Relaxed structures: In6AlP6Sb

In In6AlP6Sb, every P atom was replaced by N or As. Each began in the structure of In6AlP6Sb, and the atoms and the lattice relaxed within its symmetry.

In6AlP6Sb (R3m), relaxed in PBEsol0:
{"group": "R3m", "cell": {"a": 4.148, "c": 71.387}, "sites": [["Al", "3a", 0, 0, 0.8595], ["In", "3a", 0, 0, 0.1484], ["In", "3a", 0, 0, 0.2847], ["In", "3a", 0, 0, 0.4263], ["In", "3a", 0, 0, 0.5708], ["In", "3a", 0, 0, 0.7124], ["In", "3a", 0, 0, 0.9985], ["P", "3a", 0, 0, 0.0339], ["P", "3a", 0, 0, 0.1839], ["P", "3a", 0, 0, 0.3201], ["P", "3a", 0, 0, 0.6063], ["P", "3a", 0, 0, 0.7478], ["P", "3a", 0, 0, 0.8925], ["Sb", "3a", 0, 0, 0.465]]}

In6AlP6Sb (R3m), relaxed in HSE06:
{"group": "R3m", "cell": {"a": 4.188, "c": 72.137}, "sites": [["Al", "3a", 0, 0, 0.1402], ["In", "3a", 0, 0, 0.0016], ["In", "3a", 0, 0, 0.2878], ["In", "3a", 0, 0, 0.4291], ["In", "3a", 0, 0, 0.5739], ["In", "3a", 0, 0, 0.7154], ["In", "3a", 0, 0, 0.8513], ["P", "3a", 0, 0, 0.1075], ["P", "3a", 0, 0, 0.2523], ["P", "3a", 0, 0, 0.3938], ["P", "3a", 0, 0, 0.68], ["P", "3a", 0, 0, 0.816], ["P", "3a", 0, 0, 0.9662], ["Sb", "3a", 0, 0, 0.535]]}

In6AlN6Sb (R3m), relaxed in r2SCAN:
{"group": "R3m", "cell": {"a": 3.427, "c": 70.557}, "sites": [["Al", "3a", 0, 0, 0.1265], ["In", "3a", 0, 0, 0.0054], ["In", "3a", 0, 0, 0.297], ["In", "3a", 0, 0, 0.4222], ["In", "3a", 0, 0, 0.5882], ["In", "3a", 0, 0, 0.7138], ["In", "3a", 0, 0, 0.832], ["N", "3a", 0, 0, 0.1001], ["N", "3a", 0, 0, 0.2666], ["N", "3a", 0, 0, 0.3918], ["N", "3a", 0, 0, 0.6834], ["N", "3a", 0, 0, 0.8005], ["N", "3a", 0, 0, 0.975], ["Sb", "3a", 0, 0, 0.5474]]}

In6AlN6Sb (R3m), relaxed in HSE06:
{"group": "R3m", "cell": {"a": 3.423, "c": 69.941}, "sites": [["Al", "3a", 0, 0, 0.1269], ["In", "3a", 0, 0, 0.0054], ["In", "3a", 0, 0, 0.2968], ["In", "3a", 0, 0, 0.4225], ["In", "3a", 0, 0, 0.5878], ["In", "3a", 0, 0, 0.714], ["In", "3a", 0, 0, 0.8327], ["N", "3a", 0, 0, 0.1003], ["N", "3a", 0, 0, 0.2661], ["N", "3a", 0, 0, 0.3919], ["N", "3a", 0, 0, 0.6833], ["N", "3a", 0, 0, 0.801], ["N", "3a", 0, 0, 0.9747], ["Sb", "3a", 0, 0, 0.5467]]}

In6AlAs6Sb (R3m), relaxed in PBEsol:
{"group": "R3m", "cell": {"a": 4.305, "c": 73.963}, "sites": [["Al", "3a", 0, 0, 0.1412], ["As", "3a", 0, 0, 0.108], ["As", "3a", 0, 0, 0.2514], ["As", "3a", 0, 0, 0.3939], ["As", "3a", 0, 0, 0.6798], ["As", "3a", 0, 0, 0.8169], ["As", "3a", 0, 0, 0.9656], ["In", "3a", 0, 0, 0.0012], ["In", "3a", 0, 0, 0.2871], ["In", "3a", 0, 0, 0.4295], ["In", "3a", 0, 0, 0.5728], ["In", "3a", 0, 0, 0.7154], ["In", "3a", 0, 0, 0.8525], ["Sb", "3a", 0, 0, 0.5348]]}

In6AlAs6Sb (R3m), relaxed in PBEsol0:
{"group": "R3m", "cell": {"a": 4.27, "c": 73.367}, "sites": [["Al", "3a", 0, 0, 0.1413], ["As", "3a", 0, 0, 0.1081], ["As", "3a", 0, 0, 0.2513], ["As", "3a", 0, 0, 0.3939], ["As", "3a", 0, 0, 0.6797], ["As", "3a", 0, 0, 0.8173], ["As", "3a", 0, 0, 0.9655], ["In", "3a", 0, 0, 0.0011], ["In", "3a", 0, 0, 0.2868], ["In", "3a", 0, 0, 0.4295], ["In", "3a", 0, 0, 0.5726], ["In", "3a", 0, 0, 0.7153], ["In", "3a", 0, 0, 0.853], ["Sb", "3a", 0, 0, 0.5347]]}

In6AlAs6Sb (R3m), relaxed in HSE06:
{"group": "R3m", "cell": {"a": 4.319, "c": 74.219}, "sites": [["Al", "3a", 0, 0, 0.8589], ["As", "3a", 0, 0, 0.0345], ["As", "3a", 0, 0, 0.1829], ["As", "3a", 0, 0, 0.3203], ["As", "3a", 0, 0, 0.6061], ["As", "3a", 0, 0, 0.7487], ["As", "3a", 0, 0, 0.892], ["In", "3a", 0, 0, 0.1473], ["In", "3a", 0, 0, 0.2846], ["In", "3a", 0, 0, 0.4273], ["In", "3a", 0, 0, 0.5705], ["In", "3a", 0, 0, 0.713], ["In", "3a", 0, 0, 0.9988], ["Sb", "3a", 0, 0, 0.4652]]}

In6AlAs6Sb (R3m), held on the lattice of In6AlP6Sb, relaxed in PBEsol:
{"group": "R3m", "cell": {"a": 4.173, "c": 71.921}, "sites": [["Al", "3a", 0, 0, 0.1414], ["As", "3a", 0, 0, 0.1082], ["As", "3a", 0, 0, 0.2514], ["As", "3a", 0, 0, 0.394], ["As", "3a", 0, 0, 0.6798], ["As", "3a", 0, 0, 0.8165], ["As", "3a", 0, 0, 0.9656], ["In", "3a", 0, 0, 0.0012], ["In", "3a", 0, 0, 0.287], ["In", "3a", 0, 0, 0.4295], ["In", "3a", 0, 0, 0.5728], ["In", "3a", 0, 0, 0.7154], ["In", "3a", 0, 0, 0.8522], ["Sb", "3a", 0, 0, 0.5349]]}

In6AlAs6Sb (R3m), held on the lattice of In6AlP6Sb, relaxed in r2SCAN:
{"group": "R3m", "cell": {"a": 4.192, "c": 72.256}, "sites": [["Al", "3a", 0, 0, 0.8587], ["As", "3a", 0, 0, 0.0344], ["As", "3a", 0, 0, 0.1833], ["As", "3a", 0, 0, 0.3202], ["As", "3a", 0, 0, 0.606], ["As", "3a", 0, 0, 0.7486], ["As", "3a", 0, 0, 0.8918], ["In", "3a", 0, 0, 0.1477], ["In", "3a", 0, 0, 0.2846], ["In", "3a", 0, 0, 0.4273], ["In", "3a", 0, 0, 0.5705], ["In", "3a", 0, 0, 0.713], ["In", "3a", 0, 0, 0.9988], ["Sb", "3a", 0, 0, 0.4651]]}

In6AlAs6Sb (R3m), held on the lattice of In6AlP6Sb, relaxed in HSE06:
{"group": "R3m", "cell": {"a": 4.188, "c": 72.137}, "sites": [["Al", "3a", 0, 0, 0.8586], ["As", "3a", 0, 0, 0.0344], ["As", "3a", 0, 0, 0.1832], ["As", "3a", 0, 0, 0.3202], ["As", "3a", 0, 0, 0.606], ["As", "3a", 0, 0, 0.7487], ["As", "3a", 0, 0, 0.8918], ["In", "3a", 0, 0, 0.1476], ["In", "3a", 0, 0, 0.2846], ["In", "3a", 0, 0, 0.4273], ["In", "3a", 0, 0, 0.5705], ["In", "3a", 0, 0, 0.7131], ["In", "3a", 0, 0, 0.9988], ["Sb", "3a", 0, 0, 0.4651]]}
